Relaxed structures: CoCuAl2

Films of CoCuAl2 with (100) faces were cut to different thicknesses. Each has the bulk's composition, and bare surfaces. Indices refer to the conventional cell of the ordered crystal (Pmn21). The in-plane lattice was held at the bulk's, and all atoms relaxed.

The (100) surface of CoCuAl2 (Pmn21), 4.1 Å film, relaxed in PBEsol (GPAW):
8
Lattice="4.7246 0 0 0 5.0286 0 0 0 15.0649" pbc="T T F"
Al 1.682 1.985 6.272
Cu 4.08 3.122 6.387
Al 4.105 0.501 6.502
Co 1.761 4.449 6.798
Co 2.963 1.935 8.267
Al 0.62 3.016 8.563
Cu 0.645 0.607 8.678
Al 3.043 4.499 8.793
